Relaxed structures: Ta4CuGa

In Ta4CuGa, one Ta atom in 16 was replaced by Ti, Nb or W. All runs used one cell of 24 atoms, in which the atoms and the lattice relaxed.

Ta4CuGa (P4/mcc), relaxed in r2SCAN (our DFT code):
{"group": "P4/mcc", "cell": {"a": 6.26, "c": 5.006}, "sites": [["Cu", "2a", 0, 0, 0.25], ["Ga", "2c", 0.5, 0.5, 0.25], ["Ta", "8m", 0.1497, 0.3378, 0]]}

Ta4CuGa (P4/mcc), relaxed in PBEsol (our DFT code):
{"group": "P4/mcc", "cell": {"a": 6.227, "c": 4.979}, "sites": [["Cu", "2a", 0, 0, 0.25], ["Ga", "2c", 0.5, 0.5, 0.25], ["Ta", "8m", 0.1495, 0.338, 0]]}

Ta4CuGa (P4/mcc), relaxed in GAM (VASP):
{"group": "P4/mcc", "cell": {"a": 6.302, "c": 5.012}, "sites": [["Cu", "2a", 0, 0, 0.25], ["Ga", "2c", 0.5, 0.5, 0.25], ["Ta", "8m", 0.1513, 0.3386, 0]]}

Ta4CuGa (P4/mcc), relaxed in HSE06 (our DFT code):
{"group": "P4/mcc", "cell": {"a": 6.272, "c": 5.008}, "sites": [["Cu", "2a", 0, 0, 0.25], ["Ga", "2c", 0.5, 0.5, 0.25], ["Ta", "8m", 0.1497, 0.3383, 0]]}

Ti substituting for Ta in Ta4CuGa (P4/mcc), 1 in 16, relaxed in r2SCAN (our DFT code):
24
Lattice="6.2616 -0.0008 4.9936 -0.0008 6.2602 4.9936 0.0008 -6.2602 4.9936" pbc="T T T"
Cu 0.005 0.018 1.242
Ta 0.932 -2.113 2.493
Ta 2.125 0.928 2.497
Cu 0.001 0 3.744
Ti 0.936 -4.145 4.994
Ta 2.118 -0.93 4.994
Ta 4.131 0.933 4.994
Ta 0.942 2.113 4.994
Ga 3.112 -3.135 6.238
Cu 0.001 0 6.244
Ga 3.134 3.13 6.244
Ta 0.932 -2.113 7.494
Ta 4.154 -0.941 7.49
Ta 2.125 0.928 7.49
Ta 5.319 2.125 7.502
Ga 3.134 -3.13 8.737
Cu 0.005 0.018 8.745
Ga 3.111 3.125 8.743
Ta 5.342 -2.129 9.987
Ta 2.118 -0.944 9.987
Ta 4.149 0.934 9.987
Ta 5.317 4.138 9.987
Ta 4.154 -0.941 12.484
Ta 5.319 2.125 12.473

Ti substituting for Ta in Ta4CuGa (P4/mcc), 1 in 16, relaxed in PBEsol (our DFT code):
24
Lattice="6.2271 -0.0016 4.9657 -0.0016 6.2268 4.9657 0.0016 -6.2268 4.9657" pbc="T T T"
Cu 0.006 0.018 1.234
Ta 0.925 -2.103 2.479
Ta 2.114 0.922 2.482
Cu 0.001 -0.001 3.723
Ti 0.931 -4.119 4.966
Ta 2.107 -0.924 4.966
Ta 4.108 0.926 4.966
Ta 0.934 2.104 4.966
Ga 3.094 -3.12 6.202
Cu 0.001 -0.001 6.209
Ga 3.116 3.113 6.209
Ta 4.129 -0.935 7.447
Ta 2.114 0.922 7.449
Ta 0.925 -2.103 7.452
Ta 5.291 2.113 7.459
Ga 3.118 -3.114 8.688
Cu 0.006 0.018 8.697
Ga 3.093 3.107 8.695
Ta 5.317 -2.123 9.931
Ta 2.108 -0.937 9.931
Ta 4.124 0.926 9.931
Ta 5.288 4.115 9.931
Ta 4.129 -0.935 12.415
Ta 5.291 2.113 12.404

Ti substituting for Ta in Ta4CuGa (P4/mcc), 1 in 16, relaxed in GAM (VASP):
24
Lattice="6.3054 -0.0007 5.0024 -0.0007 6.3002 5.0024 0.0007 -6.3002 5.0024" pbc="T T T"
Cu 0.003 0.015 1.245
Ta 0.951 -2.13 2.493
Ta 2.144 0.947 2.501
Cu 0.001 -0.001 3.75
Ti 0.96 -4.165 5.002
Ta 2.136 -0.944 5.002
Ta 4.151 0.949 5.002
Ta 0.959 2.133 5.002
Ga 3.133 -3.153 6.249
Cu 0.001 -0.001 6.255
Ga 3.156 3.15 6.255
Ta 0.951 -2.13 7.511
Ta 4.176 -0.958 7.504
Ta 2.144 0.947 7.504
Ta 5.342 2.144 7.517
Ga 3.157 -3.15 8.753
Cu 0.003 0.015 8.76
Ga 3.133 3.147 8.759
Ta 5.375 -2.157 10.005
Ta 2.142 -0.96 10.005
Ta 4.174 0.95 10.005
Ta 5.341 4.159 10.005
Ta 4.176 -0.958 12.506
Ta 5.342 2.144 12.492

Ti substituting for Ta in Ta4CuGa (P4/mcc), 1 in 16, relaxed in HSE06 (our DFT code):
24
Lattice="6.2753 -0.0005 4.9942 -0.0005 6.2717 4.9942 0.0005 -6.2717 4.9942" pbc="T T T"
Cu 0.006 0.02 1.244
Ta 0.932 -2.118 2.494
Ta 2.136 0.927 2.497
Cu -0.001 0 3.744
Ti 0.939 -4.151 4.994
Ta 2.124 -0.929 4.994
Ta 4.134 0.934 4.994
Ta 0.945 2.117 4.994
Ga 3.118 -3.14 6.239
Cu -0.001 0 6.244
Ga 3.139 3.137 6.245
Ta 0.932 -2.118 7.494
Ta 4.163 -0.944 7.489
Ta 2.136 0.927 7.491
Ta 5.328 2.134 7.502
Ga 3.14 -3.134 8.738
Cu 0.006 0.02 8.744
Ga 3.117 3.132 8.744
Ta 5.357 -2.141 9.988
Ta 2.127 -0.944 9.988
Ta 4.155 0.937 9.988
Ta 5.329 4.14 9.988
Ta 4.163 -0.944 12.488
Ta 5.328 2.134 12.475

Nb substituting for Ta in Ta4CuGa (P4/mcc), 1 in 16, relaxed in r2SCAN (our DFT code):
24
Lattice="6.2611 0.0017 5.0099 0.0017 6.2601 5.0099 -0.0017 -6.2601 5.0099" pbc="T T T"
Ta 0.937 -2.111 2.492
Ta 2.115 0.937 2.504
Cu 0.003 -0.003 3.757
Nb 0.936 -4.138 5.01
Ta 2.118 -0.933 5.01
Ta 4.142 0.935 5.01
Ta 0.939 2.117 5.01
Ga 3.125 -3.127 6.262
Cu 0.003 -0.003 6.263
Cu 6.257 0.003 6.261
Ga 3.136 3.129 6.262
Ta 0.937 -2.111 7.527
Ta 4.145 -0.936 7.517
Ta 2.115 0.937 7.516
Ta 5.322 2.115 7.525
Ga 3.134 -3.131 8.767
Ga 3.127 3.133 8.768
Ta 5.333 -2.122 10.02
Ta 2.113 -0.939 10.02
Ta 4.151 0.939 10.02
Ta 5.322 4.147 10.02
Ta 4.145 -0.936 12.522
Ta 5.322 2.115 12.515
Cu 6.257 0.003 13.778

Nb substituting for Ta in Ta4CuGa (P4/mcc), 1 in 16, relaxed in PBEsol (our DFT code):
24
Lattice="6.2275 0.0016 4.982 0.0016 6.2261 4.982 -0.0016 -6.2261 4.982" pbc="T T T"
Ta 0.93 -2.102 2.478
Ta 2.105 0.93 2.489
Cu 0.002 -0.003 3.736
Nb 0.93 -4.114 4.982
Ta 2.108 -0.926 4.982
Ta 4.119 0.928 4.982
Ta 0.933 2.106 4.982
Ga 3.107 -3.11 6.227
Cu 0.002 -0.003 6.228
Cu 6.224 0.004 6.226
Ga 3.119 3.112 6.227
Ta 0.93 -2.102 7.486
Ta 4.122 -0.93 7.474
Ta 2.105 0.93 7.475
Ta 5.295 2.105 7.483
Ga 3.117 -3.114 8.719
Ga 3.109 3.116 8.719
Ta 5.308 -2.114 9.964
Ta 2.102 -0.931 9.964
Ta 4.126 0.932 9.964
Ta 5.295 4.124 9.964
Ta 5.295 2.105 12.445
Ta 4.122 -0.93 12.454
Cu 6.224 0.004 13.702

Nb substituting for Ta in Ta4CuGa (P4/mcc), 1 in 16, relaxed in GAM (VASP):
24
Lattice="6.3033 0.001 5.016 0.001 6.3022 5.016 -0.001 -6.3022 5.016" pbc="T T T"
Ta 0.954 -2.131 2.497
Ta 2.135 0.954 2.507
Cu 0.002 -0.002 3.762
Nb 0.956 -4.163 5.016
Ta 2.137 -0.95 5.016
Ta 4.165 0.953 5.016
Ta 0.956 2.137 5.016
Ga 3.146 -3.149 6.269
Cu 0.002 -0.002 6.27
Cu 6.301 0.003 6.269
Ga 3.156 3.15 6.27
Ta 0.954 -2.131 7.535
Ta 4.168 -0.954 7.526
Ta 2.135 0.954 7.524
Ta 5.347 2.135 7.533
Ga 3.155 -3.152 8.778
Ga 3.147 3.153 8.779
Ta 5.357 -2.143 10.032
Ta 2.135 -0.956 10.032
Ta 4.172 0.955 10.032
Ta 5.347 4.168 10.032
Ta 4.168 -0.954 12.538
Ta 5.347 2.135 12.531
Cu 6.301 0.003 13.795

Nb substituting for Ta in Ta4CuGa (P4/mcc), 1 in 16, relaxed in HSE06 (our DFT code):
24
Lattice="6.2704 0.0015 5.0125 0.0015 6.2699 5.0125 -0.0015 -6.2699 5.0125" pbc="T T T"
Ta 0.939 -2.117 2.495
Ta 2.12 0.939 2.505
Cu 0.002 -0.003 3.758
Nb 0.939 -4.143 5.012
Ta 2.125 -0.935 5.012
Ta 4.148 0.937 5.012
Ta 0.94 2.124 5.012
Ga 3.128 -3.134 6.264
Cu 0.002 -0.003 6.267
Cu 6.267 0.004 6.263
Ga 3.14 3.135 6.266
Ta 0.939 -2.117 7.53
Ta 4.148 -0.938 7.52
Ta 2.12 0.939 7.52
Ta 5.331 2.121 7.528
Ga 3.138 -3.135 8.772
Ga 3.129 3.136 8.773
Ta 5.343 -2.133 10.025
Ta 2.119 -0.939 10.025
Ta 4.152 0.94 10.025
Ta 5.33 4.151 10.025
Ta 4.148 -0.938 12.53
Ta 5.331 2.121 12.522
Cu 6.267 0.004 13.787

W substituting for Ta in Ta4CuGa (P4/mcc), 1 in 16, relaxed in r2SCAN (our DFT code):
24
Lattice="6.2377 -0.0024 5.0049 -0.0024 6.2444 5.0049 0.0024 -6.2444 5.0049" pbc="T T T"
Cu 0 0.013 1.24
Ta 0.936 -2.098 2.482
Ta 2.092 0.943 2.491
W 0.95 -4.153 5.005
Ta 2.111 -0.934 5.005
Ta 4.143 0.942 5.005
Ta 0.932 2.109 5.005
Ga 3.101 -3.131 6.25
Ga 3.121 3.126 6.256
Ta 0.936 -2.098 7.528
Ta 4.129 -0.934 7.497
Ta 2.092 0.943 7.519
Ta 5.307 2.105 7.507
Ga 3.124 -3.118 8.759
Cu 0 0.013 8.77
Cu 6.234 -0.012 8.762
Ga 3.098 3.113 8.765
Ta 5.35 -2.168 10.01
Ta 2.096 -0.928 10.01
Ta 4.137 0.937 10.01
Ta 5.291 4.14 10.01
Cu 6.234 -0.012 11.258
Ta 4.129 -0.934 12.522
Ta 5.307 2.105 12.513

W substituting for Ta in Ta4CuGa (P4/mcc), 1 in 16, relaxed in PBEsol (our DFT code):
24
Lattice="6.2049 -0.0034 4.9801 -0.0034 6.2109 4.9801 0.0034 -6.2109 4.9801" pbc="T T T"
Cu 0.001 0.014 1.235
Ta 0.929 -2.089 2.471
Ta 2.084 0.935 2.481
W 0.945 -4.128 4.98
Ta 2.1 -0.928 4.98
Ta 4.119 0.936 4.98
Ta 0.926 2.097 4.98
Ga 3.085 -3.115 6.22
Ga 3.104 3.11 6.224
Ta 0.929 -2.089 7.489
Ta 4.107 -0.929 7.459
Ta 2.084 0.935 7.479
Ta 5.28 2.095 7.469
Ga 3.107 -3.101 8.716
Cu 0.001 0.014 8.725
Cu 6.201 -0.013 8.718
Ga 3.082 3.096 8.721
Ta 5.323 -2.158 9.96
Ta 2.088 -0.921 9.96
Ta 4.113 0.93 9.96
Ta 5.264 4.115 9.96
Cu 6.201 -0.013 11.203
Ta 4.107 -0.929 12.461
Ta 5.28 2.095 12.452

W substituting for Ta in Ta4CuGa (P4/mcc), 1 in 16, relaxed in GAM (VASP):
24
Lattice="6.2785 -0.0014 5.0071 -0.0014 6.2868 5.0071 0.0014 -6.2868 5.0071" pbc="T T T"
Cu 0.002 0.011 1.243
Ta 0.95 -2.122 2.495
Ta 2.111 0.96 2.489
W 0.969 -4.176 5.007
Ta 2.127 -0.952 5.007
Ta 4.168 0.958 5.007
Ta 0.946 2.128 5.007
Ga 3.127 -3.149 6.254
Ga 3.139 3.145 6.259
Ta 0.95 -2.122 7.519
Ta 4.152 -0.95 7.505
Ta 2.111 0.96 7.525
Ta 5.333 2.123 7.506
Ga 3.14 -3.141 8.763
Cu 0.002 0.011 8.771
Cu 6.275 -0.007 8.764
Ga 3.126 3.138 8.767
Ta 5.36 -2.17 10.014
Ta 2.116 -0.944 10.014
Ta 4.153 0.954 10.014
Ta 5.322 4.164 10.014
Cu 6.275 -0.007 11.264
Ta 4.152 -0.95 12.523
Ta 5.333 2.123 12.523

W substituting for Ta in Ta4CuGa (P4/mcc), 1 in 16, relaxed in HSE06 (our DFT code):
24
Lattice="6.2441 -0.0015 5.0093 -0.0015 6.2555 5.0093 0.0015 -6.2555 5.0093" pbc="T T T"
Cu 0 0.014 1.239
Ta 0.936 -2.102 2.483
Ta 2.094 0.947 2.491
W 0.953 -4.164 5.009
Ta 2.12 -0.934 5.009
Ta 4.151 0.945 5.009
Ta 0.93 2.117 5.009
Ga 3.102 -3.137 6.256
Ga 3.125 3.132 6.261
Ta 0.936 -2.102 7.536
Ta 4.129 -0.934 7.503
Ta 2.094 0.947 7.527
Ta 5.316 2.112 7.515
Ga 3.126 -3.124 8.767
Cu 0 0.014 8.78
Cu 6.24 -0.013 8.77
Ga 3.101 3.119 8.772
Ta 5.361 -2.182 10.019
Ta 2.095 -0.928 10.019
Ta 4.136 0.941 10.019
Ta 5.298 4.15 10.019
Cu 6.24 -0.013 11.267
Ta 4.129 -0.934 12.534
Ta 5.316 2.112 12.522
